Relaxed structures from a DFT study of H on Se's site in GeSe (Pnma)

They can include metastable forms and reference structures, such as a clean host or a free molecule. Learned potentials proposed many of the starting structures, and made any amorphous part.

A periodic cell (Ge24HSe23, charge +1), relaxed in r2SCAN+rVV10:
48
Lattice="0 -3.7969 -9.0978 0 -11.3908 0 -10.9665 0 -4.5489" pbc="T T T"
Ge -9.804 -10.472 -12.974
Se -9.409 -4.679 -11.491
Se -9.238 -12.389 -11.368
Se -9.384 -8.456 -11.434
Ge -6.655 -11.867 -11.229
Ge -6.859 -8.221 -10.983
Ge -7.107 -4.332 -10.519
Ge -1.349 -12.407 -9.591
Ge -1.285 -8.573 -9.617
Ge -1.32 -4.763 -9.625
Se -7.024 -10.24 -9.364
H -7.955 -3.408 -9.264
Se -7.187 -6.453 -9.181
Se -3.854 -12.429 -9.058
Se -3.769 -8.602 -9.065
Se -3.81 -4.801 -9.054
Ge -9.455 -10.479 -8.712
Ge -9.596 -3.006 -8.552
Ge -9.639 -6.673 -8.521
Ge -4.156 -10.512 -7.409
Ge -4.139 -6.717 -7.376
Ge -4.168 -2.926 -7.367
Se -8.932 -12.411 -7.114
Se -9.207 -8.592 -6.935
Se -1.67 -6.66 -6.754
Se -9.286 -4.786 -6.792
Se -1.683 -10.504 -6.735
Se -1.713 -2.892 -6.72
Ge -6.534 -12.312 -6.205
Ge -6.754 -8.494 -6.228
Ge -6.796 -4.657 -6.165
Ge -1.297 -8.565 -5.086
Ge -1.331 -4.782 -5.056
Ge -1.359 -12.383 -5.038
Se -7.092 -10.424 -4.59
Se -3.766 -8.612 -4.493
Se -7.211 -6.64 -4.456
Se -3.821 -4.801 -4.454
Se -7.165 -2.776 -4.516
Se -3.824 -12.401 -4.448
Ge -9.594 -10.394 -4.095
Ge -9.69 -2.801 -4.085
Ge -4.104 -10.492 -2.766
Ge -4.096 -6.739 -2.842
Ge -4.104 -2.914 -2.743
Se -1.603 -10.478 -2.216
Se -1.663 -6.707 -2.167
Se -1.605 -2.884 -2.205

A periodic cell (Ge24HSe23, charge -1), relaxed in r2SCAN+rVV10:
48
Lattice="0 -3.7969 -9.0978 0 -11.3908 0 -10.9665 0 -4.5489" pbc="T T T"
Se -9.417 -12.245 -11.712
Se -9.348 -8.533 -11.584
Se -9.224 -4.681 -11.433
Ge -7.015 -12.265 -10.947
Ge -6.9 -8.423 -10.932
Ge -7 -4.417 -10.154
H -7.709 -13.272 -9.814
Ge -1.286 -8.562 -9.588
Ge -1.423 -12.385 -9.515
Ge -1.336 -4.77 -9.546
Se -7.168 -10.355 -9.297
Se -7.249 -6.699 -9.1
Se -3.906 -12.429 -8.991
Se -3.774 -8.59 -8.994
Se -3.813 -4.816 -8.963
Ge -9.03 -3.051 -8.932
Ge -9.545 -10.591 -8.568
Ge -9.699 -6.745 -8.467
Ge -4.182 -10.502 -7.331
Ge -4.084 -6.726 -7.279
Ge -4.139 -2.929 -7.26
Se -8.928 -12.52 -7.063
Se -9.406 -4.76 -6.905
Se -9.3 -8.671 -6.826
Se -1.704 -10.495 -6.704
Se -1.601 -6.686 -6.706
Se -1.644 -2.872 -6.717
Ge -6.944 -4.665 -6.436
Ge -6.8 -8.539 -6.307
Ge -6.583 -12.309 -6.203
Ge -1.183 -4.77 -5.05
Ge -1.302 -12.381 -5.009
Ge -1.303 -8.598 -5.027
Se -7.077 -6.585 -4.681
Se -7.079 -2.865 -4.609
Se -7.034 -10.419 -4.548
Se -3.791 -12.399 -4.401
Se -3.782 -8.587 -4.448
Se -3.694 -4.785 -4.447
Ge -9.578 -6.58 -4.322
Ge -9.527 -10.487 -4.144
Ge -9.54 -2.77 -4.093
Ge -4.133 -6.68 -2.802
Ge -4.209 -10.495 -2.749
Ge -4.084 -2.924 -2.721
Se -1.593 -2.856 -2.164
Se -1.7 -10.482 -2.114
Se -1.683 -6.702 -2.123

A periodic cell (Ge24HSe23, charge +1), relaxed in r2SCAN+rVV10:
48
Lattice="0 -3.7969 -9.0978 0 -11.3908 0 -10.9665 0 -4.5489" pbc="T T T"
Ge -9.68 -10.426 -13.064
Ge -9.628 -6.544 -13.063
Se -9.321 -12.374 -11.406
Se -9.318 -8.484 -11.428
Se -9.215 -4.653 -11.395
Ge -6.825 -11.98 -11.188
Ge -6.839 -8.337 -10.817
Ge -6.726 -4.606 -10.755
H -7.057 -3.406 -9.662
Ge -1.388 -12.387 -9.611
Ge -1.324 -8.63 -9.551
Ge -1.304 -4.704 -9.586
Se -7.134 -10.378 -9.279
Se -3.875 -12.415 -9.063
Se -7.193 -6.514 -9.106
Se -3.805 -8.591 -9.038
Se -3.792 -4.832 -9.043
Ge -9.611 -10.444 -8.632
Ge -9.66 -6.623 -8.555
Ge -10.363 -2.875 -8.195
Ge -4.182 -10.512 -7.39
Ge -4.169 -2.932 -7.391
Ge -4.128 -6.72 -7.33
Se -9.267 -12.317 -6.938
Se -9.272 -8.55 -6.925
Se -9.394 -4.777 -6.788
Se -1.707 -2.886 -6.753
Se -1.694 -10.499 -6.735
Se -1.638 -6.688 -6.74
Ge -6.786 -12.334 -6.305
Ge -6.799 -8.5 -6.289
Ge -6.881 -4.635 -6.275
Ge -1.387 -12.376 -5.073
Ge -1.362 -4.781 -5.086
Ge -1.322 -8.588 -5.048
Se -7.132 -10.426 -4.644
Se -7.157 -2.797 -4.584
Se -3.848 -12.412 -4.498
Se -3.806 -8.608 -4.491
Se -7.131 -6.633 -4.52
Se -3.818 -4.808 -4.502
Ge -9.611 -10.458 -4.054
Ge -4.214 -10.525 -2.814
Ge -4.142 -6.722 -2.831
Ge -4.182 -2.912 -2.838
Se -1.714 -10.478 -2.211
Se -1.698 -6.684 -2.182
Se -1.601 -2.882 -2.146

A periodic cell (Ge24HSe23, atomic moments summing to 0.5 μB), relaxed in r2SCAN+rVV10:
48
Lattice="0 -3.7969 -9.0978 0 -11.3908 0 -10.9665 0 -4.5489" pbc="T T T"
Se -9.378 -12.304 -11.605
Se -9.365 -8.533 -11.541
Se -9.335 -4.742 -11.485
Ge -6.897 -8.437 -10.956
Ge -6.937 -12.266 -10.871
Ge -7.13 -4.456 -10.291
H -7.511 -13.251 -9.669
Ge -1.387 -12.382 -9.559
Ge -1.305 -8.56 -9.601
Ge -1.35 -4.784 -9.569
Se -7.149 -10.328 -9.281
Se -7.223 -6.672 -9.145
Se -3.877 -12.411 -9.036
Se -3.786 -8.597 -9.019
Se -3.831 -4.818 -9.007
Ge -9.043 -2.981 -8.781
Ge -9.546 -10.516 -8.604
Ge -9.677 -6.731 -8.471
Ge -4.169 -10.505 -7.357
Ge -4.122 -6.724 -7.319
Ge -4.154 -2.917 -7.334
Se -9.01 -12.479 -7.064
Se -9.308 -4.727 -6.892
Se -9.269 -8.638 -6.838
Se -1.676 -2.884 -6.755
Se -1.694 -10.483 -6.725
Se -1.647 -6.683 -6.709
Ge -6.769 -8.531 -6.269
Ge -6.828 -4.711 -6.291
Ge -6.583 -12.323 -6.206
Ge -1.298 -12.383 -5.064
Ge -1.267 -4.76 -5.068
Ge -1.318 -8.591 -5.034
Se -7.069 -10.438 -4.566
Se -7.092 -6.608 -4.591
Se -7.092 -2.838 -4.565
Se -3.745 -4.787 -4.456
Se -3.768 -12.4 -4.449
Se -3.788 -8.597 -4.436
Ge -9.613 -6.629 -4.191
Ge -9.566 -10.475 -4.129
Ge -9.585 -2.833 -4.126
Ge -4.141 -10.509 -2.765
Ge -4.12 -6.688 -2.783
Ge -4.1 -2.913 -2.757
Se -1.652 -6.688 -2.156
Se -1.624 -2.862 -2.183
Se -1.659 -10.491 -2.149

A periodic cell (Ge48HSe47, charge +1), relaxed in r2SCAN+rVV10:
96
Lattice="-10.9665 0 9.0978 10.9665 0 9.0978 0 11.3908 9.0978" pbc="T T T"
Se -1.637 0.961 2.331
Ge -1.364 2.853 4.042
H 3.086 0.384 4.446
Ge 1.377 0.83 5.024
Ge 1.407 4.741 4.992
Ge -4.112 0.967 6.318
Se 1.781 2.792 6.61
Se 1.666 6.619 6.749
Se -1.61 0.957 6.872
Se -1.591 4.758 6.864
Ge 4.231 2.851 7.392
Ge -1.332 2.858 8.561
Ge -1.34 6.657 8.571
Se -7.117 0.928 9.082
Se 3.853 0.996 9.103
Se -3.835 2.862 9.147
Se 3.877 4.754 9.058
Se 7.106 2.87 9.158
Se -3.849 6.65 9.169
Ge 1.376 4.758 9.632
Ge 1.385 8.537 9.613
Ge -9.616 0.962 9.666
Ge 1.345 1.019 9.671
Ge -4.083 4.745 10.844
Ge -4.113 0.966 10.864
Ge 6.83 0.963 10.858
Ge 6.849 4.762 10.866
Ge -4.116 8.565 10.865
Se 1.63 6.662 11.325
Se 1.584 10.43 11.348
Se -1.619 0.962 11.444
Se -9.276 2.811 11.424
Se 1.632 2.905 11.376
Se -1.618 8.562 11.426
Ge -6.752 3.234 11.528
Se -1.627 4.749 11.451
Ge 4.13 2.914 11.95
Ge 4.117 6.721 11.931
Ge -6.836 6.825 11.867
Ge 3.907 10.753 12.305
Ge -1.363 6.667 13.141
Ge -1.367 10.455 13.132
Ge -1.389 2.849 13.16
Se -7.057 4.829 13.449
Se 3.864 4.821 13.641
Se -7.119 8.627 13.633
Se 3.85 1.02 13.66
Se -3.892 2.837 13.722
Se 7.115 2.865 13.708
Se -3.857 6.658 13.695
Se 7.109 6.664 13.709
Se 3.803 8.621 13.675
Se -3.863 10.462 13.71
Ge 1.348 0.993 14.231
Ge 1.377 4.784 14.255
Ge 1.306 8.515 14.308
Ge -4.141 4.763 15.4
Ge 6.87 4.758 15.417
Ge -4.131 8.554 15.399
Ge 6.836 8.556 15.409
Ge -4.087 0.966 15.458
Se 1.645 2.885 15.943
Se 1.59 10.463 15.932
Se -1.597 0.971 15.999
Se -1.641 4.767 15.983
Se 1.667 6.636 16.02
Se -1.629 8.556 15.989
Se 9.332 8.561 15.987
Ge -6.844 10.452 16.45
Ge 4.14 2.843 16.53
Ge -6.81 6.671 16.465
Ge 4.101 10.519 16.477
Ge 4.171 6.709 16.569
Ge -1.36 2.876 17.692
Ge -1.378 6.663 17.69
Ge -1.367 10.457 17.693
Ge 9.607 10.454 17.702
Se -7.092 8.565 18.17
Se 3.866 8.634 18.187
Se 7.106 10.458 18.248
Se 3.827 4.723 18.316
Se -3.867 6.669 18.272
Se -3.859 10.463 18.253
Ge 1.332 8.62 18.756
Ge 1.265 4.77 18.853
Ge -4.135 8.571 19.968
Se -1.61 4.759 20.544
Se 1.609 6.728 20.464
Se -1.638 8.57 20.54
Se 1.621 10.509 20.461
Ge 4.129 10.535 21.044
Ge -1.356 6.673 22.243
Ge -1.379 10.459 22.246
Se -3.893 10.477 22.83
Ge 1.345 8.567 23.303
Se 1.621 10.465 25.011

A periodic cell (Ge48HSe47, charge -1), relaxed in r2SCAN+rVV10:
96
Lattice="-10.9665 0 9.0978 10.9665 0 9.0978 0 11.3908 9.0978" pbc="T T T"
Se -1.626 0.956 2.285
Ge -1.319 2.839 4
Ge 1.558 0.636 4.847
Ge 1.414 4.68 5.02
Ge -4.156 0.946 6.251
Se 1.732 2.68 6.558
Se -1.662 0.951 6.841
Se -1.613 4.74 6.834
Se 1.627 6.611 6.762
Ge 4.137 2.805 7.276
Ge -1.388 2.84 8.542
Ge -1.358 6.652 8.531
Se 3.816 0.925 8.989
Se 3.867 4.712 9
Se -7.113 0.936 9.053
Se -3.889 2.857 9.112
Se 7.105 2.854 9.115
Se -3.858 6.661 9.088
Ge 1.327 0.951 9.591
Ge 1.373 4.718 9.57
Ge 1.379 8.528 9.577
Ge -9.604 0.972 9.662
Ge -4.211 0.975 10.84
Ge 6.837 0.953 10.816
Ge 6.837 4.745 10.828
Ge -4.16 4.761 10.799
Ge -4.116 8.549 10.801
Se 1.616 2.842 11.304
Se 1.622 6.622 11.268
Se 1.572 10.423 11.292
Se -1.669 0.958 11.396
Se -9.23 2.835 11.38
Se -1.637 4.744 11.375
Se -1.616 8.547 11.362
Ge 4.115 2.851 11.875
Ge -6.836 6.694 11.869
Ge 4.108 6.698 11.898
Ge -6.684 2.912 11.99
Ge 3.719 10.922 12.637
Ge -1.382 2.856 13.079
Ge -1.354 6.653 13.063
Ge -1.291 10.466 13.085
H -7.053 1.94 13.228
Se 3.838 0.948 13.572
Se -7.062 4.848 13.583
Se 3.848 4.752 13.572
Se -7.121 8.573 13.574
Se -3.849 10.455 13.647
Se 7.119 2.845 13.659
Se -3.882 2.858 13.699
Se -3.856 6.656 13.651
Se 7.104 6.652 13.665
Se 3.784 8.536 13.655
Ge 1.342 0.933 14.158
Ge 1.349 4.713 14.161
Ge 1.301 8.434 14.212
Ge -4.164 8.561 15.336
Ge -4.108 0.958 15.411
Ge 6.85 4.741 15.361
Ge -4.146 4.778 15.379
Ge 6.822 8.547 15.368
Se -1.606 0.968 15.943
Se 1.629 2.825 15.855
Se -1.641 4.761 15.947
Se 1.583 6.569 15.912
Se 9.332 8.554 15.927
Se 1.478 10.374 15.878
Se -1.674 8.551 15.958
Ge 3.962 10.441 16.33
Ge 4.139 2.824 16.45
Ge -6.835 6.649 16.434
Ge 4.101 6.624 16.406
Ge -6.844 10.445 16.449
Ge -1.351 2.87 17.649
Ge 9.607 10.448 17.643
Ge -1.391 6.664 17.657
Ge -1.407 10.46 17.654
Se 3.866 4.743 18.126
Se 3.861 8.553 18.082
Se -3.89 6.658 18.241
Se -7.103 8.543 18.151
Se -3.904 10.449 18.238
Se 7.104 10.456 18.201
Ge 1.383 4.694 18.748
Ge 1.365 8.522 18.681
Ge -4.163 8.558 19.952
Se 1.628 6.647 20.401
Se 1.607 10.437 20.381
Se -1.622 4.75 20.486
Se -1.647 8.556 20.491
Ge 4.11 10.454 20.96
Ge -1.357 6.652 22.182
Ge -1.399 10.458 22.19
Se -3.909 10.467 22.775
Ge 1.346 8.518 23.271
Se 1.617 10.432 24.96

A periodic cell (Ge24HSe23, charge +1), relaxed in r2SCAN+rVV10:
48
Lattice="0 -3.7969 -9.0978 0 -11.3908 0 -10.9665 0 -4.5489" pbc="T T T"
Ge -9.627 -6.589 -13.018
Se -9.315 -12.348 -11.452
Se -9.262 -8.518 -11.385
Se -9.297 -4.611 -11.394
Ge -6.836 -12.39 -10.99
Ge -6.833 -4.517 -10.966
Ge -6.791 -8.44 -10.751
H -7.018 -14.186 -10.307
Ge -1.357 -12.348 -9.587
Ge -1.32 -8.628 -9.506
Ge -1.297 -4.681 -9.55
Se -7.093 -10.523 -9.184
Se -7.157 -6.427 -9.16
Se -3.844 -12.395 -9.048
Se -3.815 -8.571 -9.03
Se -3.791 -4.782 -9.046
Ge -9.547 -10.454 -8.606
Ge -9.602 -6.605 -8.58
Ge -10.413 -2.843 -8.176
Ge -4.185 -10.492 -7.373
Ge -4.136 -2.897 -7.357
Ge -4.132 -6.681 -7.35
Se -9.288 -12.319 -6.873
Se -9.191 -8.52 -6.946
Se -9.42 -4.747 -6.807
Se -1.677 -10.459 -6.742
Se -1.644 -6.655 -6.723
Se -1.667 -2.857 -6.743
Ge -6.808 -12.334 -6.25
Ge -6.731 -8.463 -6.294
Ge -6.908 -4.598 -6.291
Ge -1.339 -12.336 -5.083
Ge -1.351 -4.748 -5.066
Ge -1.296 -8.559 -5.048
Se -7.146 -10.389 -4.619
Se -7.071 -6.558 -4.605
Se -3.797 -12.379 -4.49
Se -3.775 -8.576 -4.475
Se -3.799 -4.78 -4.484
Se -7.152 -2.778 -4.503
Ge -9.65 -10.411 -4.089
Ge -9.578 -6.606 -4.005
Ge -4.098 -10.48 -2.797
Ge -4.151 -6.701 -2.793
Ge -4.15 -2.888 -2.85
Se -1.633 -10.449 -2.191
Se -1.681 -6.653 -2.154
Se -1.611 -2.866 -2.098

A periodic cell (Ge48HSe47, charge +1), relaxed in r2SCAN+rVV10:
96
Lattice="-10.9665 0 9.0978 10.9665 0 9.0978 0 11.3908 9.0978" pbc="T T T"
Se -1.65 0.948 2.291
Ge -1.4 2.844 3.988
Ge 1.351 4.719 5.098
Ge 0.6 0.962 5.463
Ge -4.178 0.949 6.228
Se 1.624 6.636 6.791
Se -1.602 0.954 6.944
Se 1.568 2.875 6.866
Se -1.626 4.762 6.858
Ge 4.109 2.808 7.39
Ge -1.324 2.939 8.623
Ge -1.359 6.669 8.556
Se -7.118 0.962 9.051
Se 3.859 0.961 9.147
Se -3.836 2.843 9.122
Se 7.081 2.848 9.123
Se 3.863 4.736 9.053
Se -3.863 6.645 9.138
Ge -9.636 0.955 9.606
Ge 1.36 0.961 9.69
Ge 1.355 4.763 9.668
Ge 1.386 8.565 9.657
Ge -4.081 0.94 10.821
Ge 6.801 0.946 10.822
Ge -4.133 4.74 10.837
Ge 6.825 4.744 10.833
Ge -4.136 8.542 10.834
Se 1.638 10.504 11.344
Se -1.602 0.949 11.409
Se -9.338 2.789 11.363
Se 1.615 2.874 11.38
Se -1.63 4.752 11.423
Se 1.647 6.68 11.362
Se -1.615 8.544 11.415
Ge -6.862 2.711 11.819
Ge 4.123 2.891 11.921
Ge -6.826 6.573 11.952
Ge 4.144 6.748 11.959
H -7.05 0.932 12.522
Ge -1.388 2.85 13.127
Ge -1.372 6.643 13.137
Ge -1.391 10.443 13.087
Se 3.881 0.96 13.617
Se -7.118 4.596 13.618
Se 3.88 4.796 13.632
Se -7.094 8.515 13.63
Se 3.859 8.717 13.627
Se -3.902 2.823 13.685
Se 7.086 2.853 13.674
Se -3.883 6.642 13.687
Se 7.092 6.643 13.691
Se -3.874 10.434 13.682
Ge 1.377 0.959 14.186
Ge 1.374 4.772 14.176
Ge 1.363 8.597 14.19
Ge -4.096 0.946 15.417
Ge -4.149 4.736 15.384
Ge 6.826 4.752 15.405
Ge -4.139 8.53 15.405
Ge 6.815 8.551 15.383
Se 1.623 2.87 15.885
Se -1.634 4.731 15.945
Se 1.623 6.675 15.881
Se 9.329 8.553 15.945
Se -1.603 0.944 15.962
Se -1.625 8.525 15.953
Se 1.568 10.437 15.968
Ge 4.116 2.874 16.446
Ge -6.844 6.635 16.442
Ge 4.12 6.678 16.448
Ge -6.844 10.44 16.449
Ge 4.105 10.504 16.491
Ge -1.372 2.846 17.661
Ge -1.348 6.613 17.651
Ge -1.315 10.346 17.714
Ge 9.597 10.435 17.664
Se 3.87 4.76 18.163
Se -3.857 6.641 18.233
Se -7.08 8.545 18.158
Se 3.872 8.576 18.164
Se -3.827 10.443 18.203
Se 7.084 10.441 18.219
Ge 1.369 4.739 18.767
Ge 1.366 8.546 18.755
Ge -4.145 8.549 19.914
Se -1.62 4.74 20.51
Se 1.637 6.625 20.464
Se -1.648 8.537 20.525
Se 1.613 10.434 20.474
Ge -6.847 10.606 20.914
Ge 4.123 10.426 21.019
Ge -1.367 6.645 22.229
Ge -1.387 10.439 22.228
Se -3.9 10.464 22.781
Ge 1.367 8.535 23.281
Se 1.628 10.439 24.988

A periodic cell (Ge48HSe47, charge +1), relaxed in r2SCAN+rVV10:
96
Lattice="-10.9665 0 9.0978 10.9665 0 9.0978 0 11.3908 9.0978" pbc="T T T"
Se -1.644 0.96 2.299
Ge -1.405 2.854 3.998
H 3.822 0.311 4.058
Ge 1.342 4.772 5.025
Ge 0.632 0.965 5.415
Ge -4.143 0.945 6.245
Se 1.62 6.655 6.745
Se 1.602 2.912 6.773
Se -1.585 0.959 6.949
Se -1.612 4.761 6.872
Ge 4.125 2.854 7.365
Ge -1.316 2.934 8.635
Ge -1.35 6.665 8.577
Se 3.861 4.768 9.039
Se -7.102 0.947 9.068
Se 3.858 1.001 9.099
Se -3.838 2.841 9.141
Se 7.077 2.851 9.127
Se -3.867 6.644 9.16
Ge 1.358 4.799 9.645
Ge -9.602 0.94 9.678
Ge 1.351 1.016 9.659
Ge 1.385 8.609 9.67
Ge -4.157 0.922 10.85
Ge 6.806 0.949 10.83
Ge -4.097 4.737 10.845
Ge 6.819 4.747 10.832
Ge -4.131 8.551 10.851
Se -1.647 0.943 11.423
Se -9.316 2.804 11.432
Se 1.603 2.908 11.362
Se -1.627 4.743 11.444
Se 1.634 6.691 11.351
Se -1.608 8.548 11.414
Se 1.676 10.475 11.388
Ge -6.815 3.193 11.574
Ge 4.106 2.922 11.922
Ge -6.851 6.785 11.877
Ge 4.129 6.729 11.963
Ge 4.181 10.569 12.05
Ge -1.407 2.83 13.148
Ge -1.362 6.654 13.143
Ge -1.368 10.448 13.079
Se -7.104 4.796 13.489
Se 3.858 1.018 13.631
Se 3.869 4.803 13.641
Se -7.118 8.615 13.62
Se -3.917 2.827 13.695
Se 7.087 2.855 13.689
Se 7.099 6.64 13.708
Se -3.871 6.654 13.69
Se 3.867 8.602 13.694
Se -3.858 10.442 13.687
Ge 1.35 0.993 14.216
Ge 1.368 4.779 14.219
Ge 1.364 8.566 14.239
Ge -4.109 0.946 15.426
Ge -4.152 4.745 15.388
Ge 6.841 4.747 15.424
Ge -4.137 8.538 15.406
Ge 6.829 8.536 15.407
Se 1.616 2.888 15.929
Se -1.641 4.738 15.95
Se -1.61 0.951 15.973
Se 1.63 6.651 15.965
Se -1.626 8.535 15.976
Se 9.337 8.551 15.971
Se 1.564 10.454 15.955
Ge -6.849 6.678 16.432
Ge -6.854 10.453 16.444
Ge 4.092 10.538 16.446
Ge 4.113 2.86 16.506
Ge 4.126 6.706 16.52
Ge -1.375 2.852 17.667
Ge -1.374 6.621 17.666
Ge -1.342 10.361 17.745
Ge 9.6 10.444 17.684
Se -7.089 8.557 18.141
Se -3.874 6.639 18.231
Se 3.856 8.628 18.157
Se -3.858 10.447 18.225
Se 7.082 10.444 18.229
Se 3.84 4.729 18.291
Ge 1.327 8.613 18.73
Ge 1.284 4.746 18.835
Ge -4.166 8.542 19.937
Se 1.598 10.5 20.449
Se -1.62 4.748 20.518
Se 1.597 6.711 20.451
Se -1.643 8.54 20.522
Ge 4.109 10.52 21.019
Ge -1.364 6.657 22.232
Ge -1.378 10.438 22.223
Se -3.894 10.448 22.811
Ge 1.338 8.588 23.282
Se 1.609 10.47 25.003

A periodic cell (Ge24HSe23, charge +1), relaxed in r2SCAN+rVV10:
48
Lattice="0 -3.7969 -9.0978 0 -11.3908 0 -10.9665 0 -4.5489" pbc="T T T"
Ge -9.713 -6.652 -12.981
Se -9.277 -12.365 -11.484
Se -9.288 -8.601 -11.396
Se -9.315 -4.648 -11.381
Ge -6.861 -4.964 -11.147
Ge -6.767 -12.429 -10.916
Ge -6.799 -8.638 -10.802
H -7.062 -13.737 -9.941
Ge -1.34 -12.351 -9.613
Ge -1.293 -4.676 -9.574
Ge -1.298 -8.658 -9.54
Se -7.105 -10.56 -9.151
Se -7.162 -6.6 -9.25
Se -3.819 -12.391 -9.05
Se -3.779 -4.795 -9.062
Se -3.791 -8.588 -9.034
Ge -9.565 -10.493 -8.607
Ge -9.636 -6.655 -8.604
Ge -10.396 -2.848 -8.225
Ge -4.169 -10.499 -7.372
Ge -4.112 -6.688 -7.374
Ge -4.123 -2.901 -7.373
Se -9.214 -8.537 -6.961
Se -9.32 -12.342 -6.859
Se -9.394 -4.755 -6.863
Se -1.654 -2.862 -6.76
Se -1.668 -10.463 -6.74
Se -1.633 -6.672 -6.731
Ge -6.836 -12.351 -6.27
Ge -6.739 -8.493 -6.328
Ge -6.898 -4.624 -6.287
Ge -1.339 -12.344 -5.092
Ge -1.354 -4.754 -5.082
Ge -1.317 -8.571 -5.036
Se -7.135 -10.404 -4.655
Se -7.08 -6.576 -4.656
Se -3.8 -12.39 -4.487
Se -3.796 -8.583 -4.499
Se -3.798 -4.782 -4.516
Se -7.196 -2.761 -4.462
Ge -9.627 -10.425 -4.086
Ge -9.588 -6.673 -4.043
Ge -4.092 -2.907 -2.863
Ge -4.152 -10.469 -2.802
Ge -4.175 -6.71 -2.815
Se -1.666 -10.448 -2.204
Se -1.673 -6.668 -2.187
Se -1.586 -2.878 -2.124

A periodic cell (Ge48HSe47, charge +1), relaxed in r2SCAN+rVV10:
96
Lattice="-10.9665 0 9.0978 10.9665 0 9.0978 0 11.3908 9.0978" pbc="T T T"
Se -1.649 0.939 2.29
Ge -1.368 2.834 3.977
Ge 1.36 4.73 5.174
Ge 0.627 0.933 5.436
Ge -4.162 0.942 6.229
Se -1.592 0.941 6.937
Se 1.577 2.832 6.874
Se -1.628 4.75 6.864
Se 1.644 6.651 6.897
Ge 4.105 2.752 7.357
Ge -1.347 2.922 8.634
Ge -1.379 6.662 8.551
Se 3.855 0.904 9.114
Se -7.105 0.973 9.082
Se -3.854 2.843 9.123
Se 7.089 2.837 9.122
Se 3.856 4.664 9.066
Se -3.87 6.647 9.113
Ge 1.324 4.681 9.642
Ge 1.352 0.891 9.676
Ge -9.606 0.989 9.684
Ge 1.298 8.547 9.732
Ge 6.802 0.936 10.813
Ge -4.144 0.963 10.837
Ge -4.163 4.745 10.831
Ge 6.839 4.724 10.847
Ge -4.148 8.533 10.812
Se 1.61 6.583 11.349
Se -1.638 0.955 11.41
Se -9.288 2.832 11.41
Se 1.616 2.796 11.363
Se -1.638 4.749 11.411
Se -1.623 8.535 11.411
Se 1.636 10.498 11.417
Ge 4.128 10.107 11.567
Ge 4.121 2.789 11.932
Ge 4.119 6.514 11.886
Ge -6.829 6.569 11.996
Ge -6.783 2.745 12.069
Ge -1.374 2.855 13.108
Ge -1.357 6.631 13.123
Ge -1.394 10.432 13.083
H -7.152 1.624 13.176
Se 3.86 8.504 13.488
Se 3.861 0.9 13.646
Se 3.855 4.682 13.633
Se -3.888 2.836 13.701
Se 7.108 2.836 13.671
Se -7.109 4.698 13.723
Se -3.858 6.637 13.696
Se 7.109 6.628 13.674
Se -7.101 8.5 13.663
Se -3.87 10.425 13.679
Ge 1.341 8.529 14.133
Ge 1.353 0.918 14.225
Ge 1.345 4.713 14.185
Ge -4.11 0.947 15.412
Ge -4.138 4.743 15.397
Ge 6.831 4.743 15.39
Ge -4.123 8.531 15.412
Ge 6.811 8.54 15.364
Se 1.628 6.645 15.848
Se 1.615 2.832 15.907
Se 9.317 8.546 15.933
Se 1.611 10.382 15.889
Se -1.616 0.945 15.959
Se -1.632 4.73 15.96
Se -1.615 8.518 15.963
Ge 4.123 6.628 16.444
Ge 4.113 2.855 16.459
Ge -6.828 6.594 16.54
Ge 4.134 10.443 16.482
Ge -6.84 10.454 16.524
Ge 9.6 10.433 17.649
Ge -1.363 2.839 17.67
Ge -1.336 6.612 17.662
Ge -1.313 10.352 17.714
Se 3.867 4.752 18.151
Se 3.865 8.53 18.158
Se -3.825 10.438 18.227
Se 7.089 10.43 18.206
Se -3.853 6.63 18.254
Se -7.109 8.58 18.309
Ge 1.377 4.698 18.784
Ge 1.368 8.503 18.764
Ge -4.1 8.543 19.925
Se -1.609 4.734 20.504
Se 1.644 6.605 20.468
Se -1.632 8.539 20.537
Se 1.617 10.392 20.479
Ge 4.117 10.382 21.039
Ge -1.349 6.631 22.232
Ge -1.403 10.457 22.235
Se -3.91 10.463 22.776
Ge 1.369 8.518 23.344
Se 1.633 10.418 25.041

A periodic cell (Ge24HSe23, charge -1), relaxed in r2SCAN+rVV10:
48
Lattice="0 -3.7969 -9.0978 0 -11.3908 0 -10.9665 0 -4.5489" pbc="T T T"
Se -9.431 -12.212 -11.754
Se -9.344 -8.504 -11.606
Se -9.248 -4.663 -11.421
Ge -6.905 -8.51 -10.933
Ge -7.165 -12.521 -10.687
Ge -6.921 -4.596 -10.42
Ge -1.334 -8.586 -9.602
Ge -1.336 -4.791 -9.586
Ge -1.411 -12.379 -9.545
Se -7.216 -10.41 -9.281
Ge -8.956 -2.49 -9.246
Se -7.232 -6.726 -9.122
H -7.648 -3.781 -9.058
Se -3.895 -12.419 -9.031
Se -3.808 -8.59 -9.026
Se -3.83 -4.816 -9.007
Ge -9.597 -10.427 -8.539
Ge -9.683 -6.586 -8.405
Ge -4.192 -10.506 -7.356
Ge -4.138 -6.719 -7.322
Ge -4.148 -2.929 -7.313
Se -9.119 -12.435 -7.065
Se -1.701 -10.475 -6.763
Se -9.294 -8.56 -6.795
Se -9.366 -4.696 -6.816
Se -1.655 -2.89 -6.776
Se -1.645 -6.675 -6.736
Ge -6.919 -4.71 -6.353
Ge -6.719 -12.276 -6.307
Ge -6.792 -8.51 -6.292
Ge -1.262 -12.371 -5.11
Ge -1.307 -8.582 -5.075
Ge -1.243 -4.766 -5.068
Se -7.049 -10.43 -4.605
Se -7.061 -6.614 -4.61
Se -7.075 -2.803 -4.639
Se -3.737 -12.399 -4.473
Se -3.783 -8.595 -4.459
Se -3.735 -4.796 -4.461
Ge -9.589 -6.485 -4.413
Ge -9.533 -10.443 -4.142
Ge -9.529 -2.753 -4.097
Ge -4.132 -10.507 -2.793
Ge -4.177 -6.701 -2.796
Ge -4.09 -2.907 -2.788
Se -1.697 -6.707 -2.155
Se -1.623 -2.883 -2.187
Se -1.649 -10.479 -2.149
